Computed properties of ZrTi2S6 (P-3m1)

This crystal was built from ZrSn2S6 (P-3m1; itself made from SnS2 by substitution) by replacing Sn by Ti.

How was it computed?
VASP relaxed the cell in PBE+D3(BJ), with PBE PAW potentials (S, Ti_sv, Zr_sv), a 500 eV cutoff, Gaussian smearing of 0.02 eV. A copy was also relaxed with the machine-learned potential PET-OMAD-S+D3(BJ).

Computing times, on virtual CPUs of a shared server
Method | k-points | One run
PBE+D3(BJ) (VASP) | 8×8×2 | 2.3 min on 1 CPU
PET-OMAD-S+D3(BJ) | n/a | under 1 s on 1 CPU
One run is the wall time to compute the 9-atom cell from scratch, at fixed geometry with those k-points, plus any analysis of its bands, orbitals and charges, which differs between methods.

The formation energy's elemental references include the S8 molecule.

Where are the atoms?
data_ZrTi2S6
_symmetry_space_group_name_H-M 'P-3m1'
_symmetry_Int_Tables_number 164
_cell_length_a 3.464
_cell_length_b 3.464
_cell_length_c 16.714
_cell_angle_alpha 90
_cell_angle_beta 90
_cell_angle_gamma 120
loop_
_atom_site_label
_atom_site_fract_x
_atom_site_fract_y
_atom_site_fract_z
S1 0.3333 0.6667 0.0921
S2 0.6667 0.3333 0.2539
S3 0.3333 0.6667 0.4196
Zr1 0 0 0
Ti1 0 0 0.3367

What does the calculation predict?
Formation energy (eV/atom): PBE+D3(BJ) gives −1.464, PET-OMAD-S+D3(BJ) gives −1.527
Volume per atom (Å³): PBE+D3(BJ) gives 19.30, PET-OMAD-S+D3(BJ) gives 18.04
Bulk modulus (GPa): PET-OMAD-S+D3(BJ) gives 53
Highest TO phonon at Γ (cm⁻¹): PBE+D3(BJ) gives 378, PET-OMAD-S+D3(BJ) gives 382

It has no band gap in PBE+D3(BJ). mBJ in the program VASP has no result, as it failed a test of convergence.

What is known of its stability?
At 0 K, PBE+D3(BJ) finds no imaginary vibration at the zone centre.